Computed properties of Cu2CoGeO5 (C2/m)

This crystal was built from Cu2CoSiO5 (C2/m) by replacing Si by Ge.

VASP relaxed the cell in r2SCAN, with PBE PAW potentials (O, Co, Cu, Ge_d), a 520 eV cutoff, Gaussian smearing of 0.1 eV. A copy was also relaxed with PBEsol (Quantum ESPRESSO) and the machine-learned potential PET-OMat-S.

Computing times, on virtual CPUs of a shared Intel Xeon server
Method | k-points | One run
r2SCAN (VASP) | 6×6×4 | not given
r2SCAN (GPAW) | 6×6×4 | 64 min on 8 CPUs
PBEsol (Quantum ESPRESSO) | 6×6×4 | not given
MS-PBEl (VASP) | 6×6×4 | not given
HSE06 (VASP) | 4×4×3 | not given
PET-OMat-S | n/a | under 1 s on 1 CPU
One run is the wall time to compute the 18-atom cell from scratch, at fixed geometry with those k-points, plus any analysis of its bands, orbitals and charges, which differs between methods.

The spins were started parallel, and another order may lie lower.

The crystal is monoclinic (C2/m). Its primitive cell in POSCAR format:
Cu2CoGeO5
1.0
4.8786 -3.0315 0.0919
4.8786 3.0315 0.0919
-3.9316 0 7.0503
O Ge Co Cu
10 2 2 4
Direct
0.0942 0.0942 0.4233
0.9058 0.9058 0.5767
0.1213 0.1213 0.9651
0.8787 0.8787 0.0349
0.4427 0.4427 0.6511
0.5573 0.5573 0.3489
0.9807 0.4692 0.7384
0.0193 0.5308 0.2616
0.5308 0.0193 0.2616
0.4692 0.9807 0.7384
0.2627 0.2627 0.647
0.7373 0.7373 0.353
0.7084 0.2916 0.5
0.2916 0.7084 0.5
0 0.5 0
0.5 0 0
0.1056 0.1056 0.1939
0.8944 0.8944 0.8061

Property | r2SCAN | PBEsol | PET-OMat-S
Band gap (eV) | 0.12 | 0.00 | n/a
Formation energy (eV/atom) | −1.160 | n/a | n/a
Spin moment per atom (μB) | 0.56 | 0.32 | n/a
Volume per atom (Å³) | 11.71 | n/a | 12.28

The r2SCAN gap is so narrow that the bands may be crossed or inverted. In GPAW, r2SCAN converged to another spin state. PBEsol+DMFT in the program w2dynamics has no result, as it moved more charge than its fixed density allows.

At 0 K, PET-OMat-S finds no imaginary vibration in a supercell of 72 atoms.